Hf4S (P2/c)

The starting structure is a calculated one from the Alexandria database (agm003297911).

r2SCAN: meta-GGA DFT (VASP), gave the structure
HSE06: hybrid DFT (VASP), at the r2SCAN geometry
PET-OMat-S: machine-learned potential, relaxed for itself

Computing times, on virtual CPUs of a shared AMD EPYC server
Method | k-points | One run
r2SCAN (VASP) | 6×5×6 | not given
r2SCAN (GPAW) | 6×5×6 | 7.5 min on 8 CPUs
rMS-RPBEl (VASP) | 6×5×6 | not given
r2SCAN+rVV10 (VASP) | 6×5×6 | not given
HSE06 (VASP) | 6×6×6 | not given
PET-OMat-S | n/a | under 1 s on 1 CPU
One run is the wall time to compute the 10-atom cell from scratch, at fixed geometry with those k-points, plus any analysis of its bands, orbitals and charges, which differs between methods. HSE06 (VASP) takes its exact exchange from every second k-point along each axis.

The formation energy's elemental references include the S8 molecule. HSE06 tends to make a metal's bands too wide and its moments too large, so a GGA is often nearer to measurement. The density of states is a broadened average over interpolated bands, and can be 20% or more from the value at the Fermi level itself.

data_Hf4S
_symmetry_space_group_name_H-M 'P2/c'
_symmetry_Int_Tables_number 13
_cell_length_a 5.518
_cell_length_b 6.613
_cell_length_c 5.761
_cell_angle_alpha 90
_cell_angle_beta 90.22
_cell_angle_gamma 90
loop_
_atom_site_label
_atom_site_fract_x
_atom_site_fract_y
_atom_site_fract_z
S1 0 0.626 0.25
Hf1 0.2782 0.1118 0.914
Hf2 0.2875 0.3664 0.4151

Property | r2SCAN | HSE06 | PET-OMat-S
Formation energy (eV/atom) | −0.632 | n/a | −0.543
Volume per atom (Å³) | 21.02 | n/a | 21.26
Bulk modulus (GPa) | n/a | n/a | 108
Density of states at E_F (states/eV per atom) | 0.52 | 0.38 | n/a

It has no band gap in r2SCAN, and the states at the Fermi level are mainly Hf d. It has none in HSE06 either.

At 0 K, PET-OMat-S finds no imaginary vibration in a supercell of 80 atoms.